Relaxed structures: Ta3WMo2

Films of Ta3WMo2 were cut with (110) or (101) faces. Each has the bulk's composition, and bare surfaces. Indices refer to the conventional cell of the ordered crystal (P4/mmm). On the cubic axes of the simpler crystal in which Mo and W aren't told apart, (110) is of the type {110} and (101) is of the type {310}. The in-plane lattice was held at the bulk's, and all atoms relaxed.

Ta3WMo2 (P4/mmm), relaxed in PBEsol:
{"group": "P4/mmm", "cell": {"a": 3.198, "c": 9.61}, "sites": [["Mo", "2h", 0.5, 0.5, 0.1664], ["Ta", "1a", 0, 0, 0], ["Ta", "2g", 0, 0, 0.3321], ["W", "1d", 0.5, 0.5, 0.5]]}

Ta3WMo2 (P4/mmm), relaxed in r2SCAN+SOC:
{"group": "P4/mmm", "cell": {"a": 3.218, "c": 9.662}, "sites": [["Mo", "2h", 0.5, 0.5, 0.1666], ["Ta", "1a", 0, 0, 0], ["Ta", "2g", 0, 0, 0.3321], ["W", "1d", 0.5, 0.5, 0.5]]}

The (110) surface of Ta3WMo2 (P4/mmm), 9.0 Å film, relaxed in r2SCAN:
24
Lattice="9.6539 0 0 0 4.5542 0 0 0 19.7847" pbc="T T F"
Mo 1.613 0 6.497
W 4.827 0 6.539
Mo 8.041 0 6.497
Ta 3.221 2.277 6.545
Ta 6.433 2.277 6.545
Ta 0 2.277 6.571
Ta 0 0 8.74
Ta 3.205 0 8.742
Ta 6.449 0 8.742
Mo 1.607 2.277 8.742
W 4.827 2.277 8.746
Mo 8.047 2.277 8.742
Mo 1.607 0 11.043
W 4.827 0 11.038
Mo 8.047 0 11.043
Ta 0 2.277 11.045
Ta 3.205 2.277 11.043
Ta 6.449 2.277 11.043
Ta 0 0 13.214
Ta 3.221 0 13.239
Ta 6.433 0 13.239
W 4.827 2.277 13.245
Mo 1.613 2.277 13.288
Mo 8.041 2.277 13.288

The (110) surface of Ta3WMo2 (P4/mmm), 9.0 Å film, relaxed in PBEsol:
24
Lattice="9.6097 0 0 0 4.523 0 0 0 19.7847" pbc="T T F"
Mo 1.604 0 6.542
Mo 8.006 0 6.542
W 4.805 0 6.572
Ta 0 2.262 6.583
Ta 3.202 2.262 6.562
Ta 6.408 2.262 6.562
Ta 0 0 8.749
Mo 1.599 2.262 8.749
Mo 8.011 2.262 8.749
Ta 3.189 0 8.75
Ta 6.421 0 8.75
W 4.805 2.262 8.753
Mo 1.599 0 11.035
W 4.805 0 11.031
Mo 8.011 0 11.035
Ta 0 2.262 11.036
Ta 3.189 2.262 11.034
Ta 6.421 2.262 11.034
Ta 0 0 13.201
Ta 3.202 0 13.223
Ta 6.408 0 13.223
Mo 1.604 2.262 13.243
W 4.805 2.262 13.212
Mo 8.006 2.262 13.243

The (110) surface of Ta3WMo2 (P4/mmm), 9.0 Å film, relaxed in r2SCAN+SOC:
24
Lattice="9.662 0 0 0 4.5514 0 0 0 19.7847" pbc="T T F"
Mo 1.614 0 6.501
W 4.831 0 6.546
Mo 8.048 0 6.501
Ta 3.219 2.276 6.549
Ta 6.442 2.276 6.549
Ta 0 2.276 6.572
Ta 0 0 8.741
Ta 3.206 0 8.744
Ta 6.456 0 8.744
Mo 1.608 2.276 8.744
W 4.831 2.276 8.749
Mo 8.054 2.276 8.744
Mo 1.608 0 11.04
W 4.831 0 11.036
Mo 8.054 0 11.04
Ta 0 2.276 11.043
Ta 3.206 2.276 11.041
Ta 6.456 2.276 11.041
Ta 0 0 13.213
Ta 3.219 0 13.235
Ta 6.442 0 13.235
W 4.831 2.276 13.239
Mo 1.614 2.276 13.284
Mo 8.048 2.276 13.284

The (101) surface of Ta3WMo2 (P4/mmm), 9.1 Å film, relaxed in r2SCAN:
18
Lattice="10.1768 0 0 0 3.2203 0 0 0 21.0939" pbc="T T F"
Ta 6.014 0 6.674
Mo 0.997 1.61 6.661
Ta 9.229 0 7.489
W 4.073 1.61 7.494
Ta 2.022 0 8.494
Mo 7.115 1.61 8.463
Mo 10.167 1.61 9.526
Ta 5.092 0 9.559
Ta 8.147 0 10.547
W 3.059 1.61 10.547
Ta 1.025 0 11.534
Mo 6.127 1.61 11.568
Ta 4.095 0 12.6
Mo 9.179 1.61 12.631
Ta 7.065 0 13.605
W 2.044 1.61 13.6
Ta 0.103 0 14.42
Mo 5.12 1.61 14.433

The (101) surface of Ta3WMo2 (P4/mmm), 9.1 Å film, relaxed in PBEsol:
18
Lattice="10.1279 0 0 0 3.1983 0 0 0 21.0939" pbc="T T F"
Ta 5.992 0 6.692
Mo 0.986 1.599 6.691
Ta 9.179 0 7.505
W 4.06 1.599 7.517
Ta 2.017 0 8.512
Mo 7.084 1.599 8.485
Mo 10.118 1.599 9.528
Ta 5.073 0 9.56
Ta 8.108 0 10.547
W 3.044 1.599 10.547
Ta 1.015 0 11.534
Mo 6.098 1.599 11.566
Ta 4.071 0 12.582
Mo 9.132 1.599 12.609
Ta 7.036 0 13.589
W 2.028 1.599 13.577
Ta 0.096 0 14.402
Mo 5.102 1.599 14.403

The (101) surface of Ta3WMo2 (P4/mmm), 9.1 Å film, relaxed in r2SCAN+SOC:
18
Lattice="10.1839 0 0 0 3.2183 0 0 0 21.0939" pbc="T T F"
Ta 6.028 0 6.673
Mo 1.009 1.609 6.661
Ta 9.239 0 7.494
W 4.076 1.609 7.495
Ta 2.025 0 8.498
Mo 7.124 1.609 8.462
Mo 10.175 1.609 9.528
Ta 5.099 0 9.555
Ta 8.153 0 10.547
W 3.061 1.609 10.547
Ta 1.023 0 11.539
Mo 6.13 1.609 11.566
Ta 4.097 0 12.595
Mo 9.182 1.609 12.631
Ta 7.066 0 13.599
W 2.045 1.609 13.599
Ta 0.093 0 14.421
Mo 5.112 1.609 14.433
